Trigonal KLi2Mn6O12 from first principles

The starting structure is that of NaLi2Ru6O12 (P-3), with Ru replaced by Mn, and Na replaced by K.

VASP relaxed the atoms and the lattice in PBE+U, with PBE PAW potentials (Li_sv, O, K_sv, Mn_pv), a 520 eV cutoff, Gaussian smearing of 0.05 eV, U = 3.9 eV on Mn d and 3×3×8 k-points along the computed cell's own vectors. r2SCAN was run once at that geometry, with no U, from the same starting spins. The spins are collinear and spin–orbit coupling is left out, so no moment has an orbital part. An atom's moment is the part within a sphere round it, so the atoms' moments needn't add up to the cell's. In a test, such moments on V to Ni lay typically 0.2 to 0.4 μB from measured ordered moments. In a test, a search of spin orders like the one below ended with antiparallel spins for three in four known antiferromagnets, and with parallel ones for seven in eight ferromagnets.

Computing times, on virtual CPUs of a shared Intel Xeon server
Method | k-points | Work | Runs | Total CPU time
PBE+U (VASP) | 3×3×8 | 1 cell of 21 atoms, relaxed | 12 | 4.1 h
r2SCAN (VASP) | 3×3×8 | 1 cell of 21 atoms, fixed geometry | 1 | 46 min
A total includes any relaxation, mostly from another method's geometry, and further runs for band edges, spin states, other properties or references, whose cells and meshes can differ.

A machine-learned potential finds that the relaxed structure, once disturbed, distorts and gains about 16 meV per atom or more. In a metal, r2SCAN tends to overstate moments. The PBE+U formation energy is against the pure elements, each relaxed by the same method but with no U on Mn. It includes the fitted corrections of Wang et al. (2021) that the Materials Project uses: −0.687 eV for each O and −1.668 eV for each Mn. In a test on known compounds, such values lay typically 0.05 eV per atom from measured enthalpies, and over 0.18 in one case of ten. It doesn't show whether the crystal is stable against other compounds.

The crystal is trigonal, P-3 (No. 147), with a = 9.331 Å, c = 2.918 Å. These and the sites are of the conventional cell, and the computed one has 21 atoms.

Element | Site | Position | Spin moment in PBE+U (μB) | Spin moment in r2SCAN (μB)
Li | 2d | 1/3, 2/3, 0.4148 | 0.00 | 0.00
O | 6g | 0.6021, 0.1268, 0.2512 | −0.13 | −0.03
O | 6g | 0.2095, 0.3105, 0.2547 | −0.11 | −0.02
K | 1a | 0, 0, 0 | 0.00 | 0.00
Mn | 6g | 0.0184, 0.3631, 0.2481 | 3.68 | 3.46

Net spin moment of the 21-atom cell: PBE+U gives 21.00 μB, r2SCAN gives 21.00 μB
Formation energy: PBE+U gives −1.996 eV/atom
Volume: PBE+U gives 10.48 Å³ per atom

In PBE+U the state given has parallel spins, and no gap or one of under 0.1 eV. Its spins started with sizes of 5 μB on Mn. The crystal was first relaxed from a start with parallel spins, and two other patterns of signs were then tried at that geometry. The first state is the one given. The nearest other had antiparallel spins that don't cancel, with a net moment of 6.92 μB for this cell, and lay 58 meV per atom of Mn above it. An order that wasn't tried may lie lower. The relaxation kept the symmetry of the atoms and their starting spins. Any distortions of under 0.02 Å were then averaged out.